Trigonal HfSnPtS6 from first principles

HfSnPtS6 was modelled from HfSnPtS6 (P312; itself made from SnS2 by substitution) by rearranging the Sn and Hf atoms into a pattern of space group P-31c.

VASP relaxed the cell in r2SCAN+rVV10, with PBE PAW potentials (S, Sn_d, Hf_pv, Pt), a 450 eV cutoff, Gaussian smearing of 0.02 eV. That geometry also served for the hybrid HSE06 (VASP).

Computing times, on virtual CPUs of a shared Intel Xeon server
Method | k-points | One run
r2SCAN+rVV10 (VASP) | 4×4×2 | 5.2 min on 4 CPUs
revPBE0 (VASP) | 2×2×1 | 6.2 min on 2 CPUs
HSE06 (VASP) | 2×2×1 | 5 min on 2 CPUs
One run is the wall time to compute the 18-atom cell from scratch, at fixed geometry with those k-points, plus any analysis of its bands, orbitals and charges, which differs between methods.

Spin-orbit coupling is left out of the properties listed below, though the crystal holds Pt. The formation energy's elemental references include the S8 molecule. In r2SCAN+rVV10 another ordering, of space group P-31m, lies 40 meV/atom lower.

The crystal is trigonal (P-31c). Its primitive cell in extended XYZ format, in Å:
18
Lattice="6.2035 0 0 -3.1018 5.3724 0 0 0 11.9182" pbc="T T T"
S 5.05 1.778 1.417
S 5.05 1.78 7.376
S 1.153 1.78 4.543
S 1.153 1.778 10.502
S 2.128 3.467 1.417
S 2.127 3.466 7.376
S 4.077 3.466 4.543
S 4.075 3.467 10.502
S 2.127 0.092 1.417
S 2.128 0.091 7.376
S 4.075 0.091 4.543
S 4.077 0.092 10.502
Sn 0 3.57 0
Sn 3.102 5.361 5.959
Hf 0 3.57 5.959
Hf 3.102 5.361 0
Pt 3.102 1.779 0
Pt 3.102 1.779 5.959

Property | Method and value
Band gap (eV) | r2SCAN+rVV10 gives 1.66, HSE06 gives 2.27
Formation energy (eV/atom) | r2SCAN+rVV10 gives −0.926
Volume per atom (Å³) | r2SCAN+rVV10 gives 22.07
Harmonic-mean electron mass (m_e) | r2SCAN+rVV10 gives 1.110

In r2SCAN+rVV10 the gap is indirect; the valence edge is mainly S p; the conduction edge is mainly Pt d, S p and Hf d. revPBE0 typically makes a semiconductor's gap 0.6 eV too wide. The hybrid revPBE0 in the program VASP disagrees on the band gap, giving 2.99 eV.